SbVO4 (I41/amd)

SbVO4 was modelled from BiVO4 (I41/amd) by replacing Bi by Sb.

How was it computed?
Structure relaxed by r2SCAN in our DFT code. Also run on that structure: the hybrid HSE06 (VASP). Relaxed separately: PBEsol (our DFT code).

Computing times, on virtual CPUs of a shared AMD EPYC server
Method | k-points | One run
r2SCAN (our DFT code) | 6×6×6 | 43 s on 1 CPU
r2SCAN (VASP) | 6×6×6 | not given
PBEsol (our DFT code) | 6×6×6 | 24 s on 1 CPU
rSCAN (VASP) | 6×6×6 | not given
r2SCAN+SOC (VASP) | 6×6×6 | not given
mTASK (VASP) | 6×6×6 | not given
DD-RSH-CAM (our DFT code) | 4×4×4 | 65 s on 2 CPUs
HSE06 (VASP) | 6×6×6 | not given
HSE06 (our DFT code) | 6×6×6 | 40 s on 6 CPUs
PBEsol+DMFT (w2dynamics) | 6×6×6 | not given
One run is the wall time to compute the 12-atom cell from scratch, at fixed geometry with those k-points, plus any analysis of its bands, orbitals and charges, which differs between methods. HSE06 (VASP) takes its exact exchange from every second k-point along each axis. One run of DD-RSH-CAM (our DFT code) leaves out the run for its permittivity. DMFT's k-points and times are for primitive cells, which can have fewer atoms, and one run covers its bands and all the iterations of its loop.

A machine-learned potential finds that this structure, once disturbed, distorts and gains at least 32 meV per atom. Spin-orbit coupling is left out of the properties listed below, though the crystal holds Sb.

Where are the atoms?
The crystal is tetragonal (I41/amd). Its primitive cell in fractional coordinates:
a, b, c = 5.964, 5.964, 5.964 Å; α, β, γ = 106.6°, 106.6°, 115.38°
O 0.1425 0.3269 0.8156
O 0.6075 0.9231 0.6844
O 0.0769 0.7613 0.6844
O 0.6731 0.4887 0.8156
O 0.5113 0.3269 0.1844
O 0.2387 0.9231 0.3156
O 0.0769 0.3925 0.3156
O 0.6731 0.8575 0.1844
V 0.5 0.5 0
V 0.25 0.75 0.5
Sb 0.75 0.25 0.5
Sb 0 0 0

What is known of its stability?
At 0 K, PBEsol finds it unstable, with imaginary vibration at the zone centre (down to 120i cm⁻¹).

What does the calculation predict?
Band gap (eV): r2SCAN gives 1.64, HSE06 gives 2.46, PBEsol gives 1.49
Formation energy (eV/atom): r2SCAN gives −1.977, PBEsol gives −1.919
Volume per atom (Å³): r2SCAN gives 13.50, PBEsol gives 13.44
Harmonic-mean hole mass (m_e): r2SCAN gives 0.47, PBEsol gives 0.47
Highest TO phonon at Γ (cm⁻¹): PBEsol gives 844

In r2SCAN the gap is direct; the valence edge is mainly O p and Sb s; the conduction edge is mainly V d. Dynamical mean-field theory (PBEsol+DMFT in w2dynamics; U = 5.8 eV and J = 0.64 eV on V d; a static U of 8 eV on O p and 2 eV on Sb p) describes the paramagnet at 600 K. Such results depend on U and J, and a gap is typically 0.6 eV off. The paramagnet is an insulator, whose states are 12% V d just below the gap and 70% just above. It has a gap of about 1.0 eV and no large unscreened d moment.

What has been measured?
A sample of this composition has been made, with a cell that fits P42/mnm (quoted by Hiroi, 2015).